ZrNb3Si2Ge2 (Pmm2)

ZrNb3Si2Ge2 was derived from ZrTi3Si2Ge2 (Pmm2; itself made from TiSi by substitution) by replacing Ti by Nb.

How was it computed?
PBEsol: plane-wave DFT (GPAW), gave the structure
PET-OMat-S: machine-learned potential, relaxed for itself

Computing times, on virtual CPUs of a shared server
Method | k-points | One run
PBEsol (GPAW) | 9×5×8 | 4.1 min on 2 CPUs
r2SCAN (VASP) | 9×5×8 | not given
PET-OMat-S | n/a | under 1 s on 1 CPU
One run is the wall time to compute the 8-atom cell from scratch, at fixed geometry with those k-points, plus any analysis of its bands, orbitals and charges, which differs between methods.

The density of states is a broadened average over interpolated bands, and can be 20% or more from the value at the Fermi level itself.

Where are the atoms?
The crystal is orthorhombic (Pmm2). Its primitive cell in JSON:
{"lattice_angstrom": [[3.6066, 0.0, 0.0], [0.0, 7.6892, 0.0], [0.0, 0.0, 4.7585]], "species": ["Si", "Si", "Nb", "Nb", "Nb", "Ge", "Ge", "Zr"], "fractional": [[0.0, 0.7524, 0.5318], [0.0, 0.2476, 0.5318], [0.5, 0.5, 0.5678], [0.5, 0.0, 0.5706], [0.0, 0.0, 0.0746], [0.5, 0.2444, 0.0309], [0.5, 0.7556, 0.0309], [0.0, 0.5, 0.0677]]}

What is known of its stability?
At 0 K, PET-OMat-S finds no imaginary vibration in a supercell of 64 atoms.

What does the calculation predict?
Formation energy (eV/atom): PBEsol gives −0.410, PET-OMat-S gives −0.335
Volume per atom (Å³): PBEsol gives 16.50, PET-OMat-S gives 17.26
Bulk modulus (GPa): PET-OMat-S gives 141
Density of states at E_F (states/eV per atom): PBEsol gives 0.50

It has no band gap in PBEsol, and the states at the Fermi level are mainly Nb d.